BaCo6As4 (P-6m2)

The starting structure is that of CaRh6As4 (P-6m2), with Rh replaced by Co, and Ca replaced by Ba.

VASP relaxed the atoms and the lattice in PBE, with PBE PAW potentials (Co, As, Ba_sv_GW), a 520 eV cutoff, Gaussian smearing of 0.1 eV and 5×5×7 k-points along the computed cell's own vectors. The spins are collinear and spin–orbit coupling is left out, so no moment has an orbital part. An atom's moment is the part within a sphere round it, so the atoms' moments needn't add up to the cell's. In a test, a search of spin orders like the one below ended with antiparallel spins for three in four known antiferromagnets, and with parallel ones for seven in eight ferromagnets.

Computing times, on virtual CPUs of a shared Intel Xeon server
Method | k-points | Work | Runs | Total CPU time
PBE (VASP) | 5×5×7 | 1 cell of 11 atoms, relaxed | 7 | 12 h
A total includes any relaxation, mostly from another method's geometry, and further runs for band edges, spin states, other properties or references, whose cells and meshes can differ.

The PBE formation energy is against the pure elements, each relaxed by the same method, and has no fitted corrections. In a test on known compounds, such values lay typically 0.05 eV per atom from measured enthalpies, and over 0.18 in one case of ten. It doesn't show whether the crystal is stable against other compounds.

The crystal is hexagonal (P-6m2). Its 11-atom cell in fractional coordinates:
a, b, c = 6.942, 6.942, 3.757 Å; α, β, γ = 90°, 90°, 120°
Co 0.2091 0.7909 0.5
Co 0.2091 0.4182 0.5
Co 0.5365 0.0729 0
Co 0.9271 0.4635 0
Co 0.5365 0.4635 0
Co 0.5818 0.7909 0.5
As 0.8045 0.1955 0.5
As 0.3909 0.1955 0.5
As 0.3333 0.6667 0
As 0.8045 0.6091 0.5
Ba 0 0 0

Spin moments in μB, in the same order of atoms:
PBE: 0.01 0.01 0.03 0.03 0.03 0.01 0.00 0.00 0.00 0.00 0.00

Property | Method and value
Net spin moment of the 11-atom cell | PBE gives 0.11 μB
Formation energy | PBE gives −0.223 eV/atom
Volume | PBE gives 14.25 Å³ per atom

In PBE the state given has no atom with a moment of 0.1 μB or more, and no gap or one of under 0.1 eV. Its spins started with sizes of 2.5 μB on Co. The crystal was first relaxed from a start with parallel spins, and two other patterns of signs were then tried at that geometry. The first state is the one given. The nearest other had no atom with a moment of 0.1 μB or more, with a net moment of 0.00 μB for this cell, and lay within 1 meV per atom of Co of it, above or below. So small a difference leaves the true order open. The relaxation kept the symmetry of the atoms and their starting spins. Any distortions of under 0.02 Å were then averaged out.